Relaxed structures: In4GaSb5

Hydrostatic pressure was applied to In4GaSb5. The atoms and the lattice relaxed at each pressure.

In4GaSb5 (R-3m), at 1 GPa, relaxed in r2SCAN (VASP):
{"group": "R-3m", "cell": {"a": 4.247, "c": 51.532}, "sites": [["Ga", "3b", 0, 0, 0.5], ["In", "6c", 0, 0, 0.1022], ["In", "6c", 0, 0, 0.2992], ["Sb", "3a", 0, 0, 0], ["Sb", "6c", 0, 0, 0.196], ["Sb", "6c", 0, 0, 0.4019]]}

In4GaSb5 (R-3m), at 1 GPa, relaxed in PBEsol (VASP):
{"group": "R-3m", "cell": {"a": 4.216, "c": 51.021}, "sites": [["Ga", "3b", 0, 0, 0.5], ["In", "6c", 0, 0, 0.1025], ["In", "6c", 0, 0, 0.299], ["Sb", "3a", 0, 0, 0], ["Sb", "6c", 0, 0, 0.1957], ["Sb", "6c", 0, 0, 0.4021]]}

In4GaSb5 (R-3m), at 2 GPa, relaxed in r2SCAN (VASP):
{"group": "R-3m", "cell": {"a": 4.225, "c": 51.29}, "sites": [["Ga", "3b", 0, 0, 0.5], ["In", "6c", 0, 0, 0.1023], ["In", "6c", 0, 0, 0.2992], ["Sb", "3a", 0, 0, 0], ["Sb", "6c", 0, 0, 0.196], ["Sb", "6c", 0, 0, 0.4019]]}

In4GaSb5 (R-3m), at 2 GPa, relaxed in PBEsol (VASP):
{"group": "R-3m", "cell": {"a": 4.194, "c": 50.749}, "sites": [["Ga", "3b", 0, 0, 0.5], ["In", "6c", 0, 0, 0.1025], ["In", "6c", 0, 0, 0.299], ["Sb", "3a", 0, 0, 0], ["Sb", "6c", 0, 0, 0.1957], ["Sb", "6c", 0, 0, 0.4021]]}

In4GaSb5 (R-3m), at 3 GPa, relaxed in r2SCAN (VASP):
{"group": "R-3m", "cell": {"a": 4.202, "c": 51.065}, "sites": [["Ga", "3b", 0, 0, 0.5], ["In", "6c", 0, 0, 0.1023], ["In", "6c", 0, 0, 0.2992], ["Sb", "3a", 0, 0, 0], ["Sb", "6c", 0, 0, 0.196], ["Sb", "6c", 0, 0, 0.4018]]}

In4GaSb5 (R-3m), at 3 GPa, relaxed in PBEsol (VASP):
{"group": "R-3m", "cell": {"a": 4.175, "c": 50.494}, "sites": [["Ga", "3b", 0, 0, 0.5], ["In", "6c", 0, 0, 0.1025], ["In", "6c", 0, 0, 0.299], ["Sb", "3a", 0, 0, 0], ["Sb", "6c", 0, 0, 0.1958], ["Sb", "6c", 0, 0, 0.402]]}
